Monoclinic Co3Ni3Sn4TeS3 from first principles

Co3Ni3Sn4TeS3 was built from Co3Ni3Sn4S4 (Cm; itself made from Co3Sn2S2 by substitution) by replacing 25% of the S by Te in an ordered pattern.

How was it computed?
We optimised the atoms and lattice with plane-wave PBEsol, keeping the symmetry. For comparison we relaxed it with the machine-learned potential SevenNet-l3i5 and r2SCAN.

Computing times, on virtual CPUs of a shared Intel Xeon (Granite Rapids) server
Method | k-points | One run
PBEsol | 8×8×4 | 2.7 min on 4 CPUs
r2SCAN | 8×8×4 | 2.4 min on 6 CPUs
SevenNet-l3i5 | n/a | under 1 s on 1 CPU
One run is the wall time to compute the 14-atom cell from scratch, at fixed geometry with those k-points, plus any analysis of its bands, orbitals and charges, which differs between methods.

The density of states is a broadened average over interpolated bands, and can be 20% or more from the value at the Fermi level itself. The properties listed below are for a state with no moment on Co or Ni. The formation energy's elemental references include the S8 molecule.

Where are the atoms?
data_Co3Ni3Sn4TeS3
_symmetry_space_group_name_H-M 'Cm'
_symmetry_Int_Tables_number 8
_cell_length_a 9.508
_cell_length_b 5.364
_cell_length_c 9.306
_cell_angle_alpha 90
_cell_angle_beta 109.38
_cell_angle_gamma 90
loop_
_atom_site_label
_atom_site_fract_x
_atom_site_fract_y
_atom_site_fract_z
Te1 0.0582 0 0.3542
S1 0.419 0 0.1351
S2 0.5777 0 0.857
S3 0.9281 0 0.6488
Co1 0.2571 0 0.2482
Co2 0.2628 0.2555 0.509
Ni1 0.2487 0.2508 0.9965
Ni2 0.7519 0 0.7504
Sn1 0.7264 0 0.2456
Sn2 0.0036 0 0.9952
Sn3 0.2545 0 0.7479
Sn4 0.5005 0 0.5066

What is known of its stability?
At 0 K, SevenNet-l3i5 finds it unstable, with imaginary vibration at the zone centre (down to 36i cm⁻¹).

What does the calculation predict?
Property | PBEsol | SevenNet-l3i5 | r2SCAN
Formation energy (eV/atom) | −0.339 | −0.321 | −0.207
Volume per atom (Å³) | 15.99 | 17.26 | 16.50
Density of states within 0.4 eV of E_F (states/eV per atom) | 0.66 | n/a | 0.63

It has no band gap in PBEsol, and the states at the Fermi level are mainly Co d and Ni d.